Crystal record: Ti2GeO3 (P-6m2)

The starting structure is that of TiO (P-6m2), with 1/3 of the Ti replaced by Ge in one ordered arrangement.

Structure relaxed by PBEsol in the program VASP.

Computing times, on virtual CPUs of a shared server
Method | k-points | One run
PBEsol (VASP) | 14×14×4 | 1.8 min on 1 CPU
SCAN (VASP) | 14×14×4 | 4.3 min on 2 CPUs
One run is the wall time to compute the 6-atom cell from scratch, at fixed geometry with those k-points, plus any analysis of its bands, orbitals and charges, which differs between methods.

A machine-learned potential finds that this structure, once disturbed, distorts and gains at least 109 meV per atom. The density of states is a broadened average over interpolated bands, and can be 20% or more from the value at the Fermi level itself.

The crystal is hexagonal (P-6m2). Its primitive cell in POSCAR format:
Ti2GeO3
1.0
2.8499 0 0
-1.4249 2.4681 0
0 0 9.2963
O Ti Ge
3 2 1
Direct
0 0 0.2272
0 0 0.5
0 0 0.7728
0.6667 0.3333 0.3496
0.6667 0.3333 0.6504
0.6667 0.3333 0

Method | Formation energy (eV/atom) | Volume per atom (Å³) | Density of states at E_F (states/eV per atom)
PBEsol | −2.171 | 10.90 | 0.66

It has no band gap in PBEsol, and the states at the Fermi level are mainly Ti d. The machine-learned potential MACE-MPA-0 has no result, as it relaxes the parent to another structure.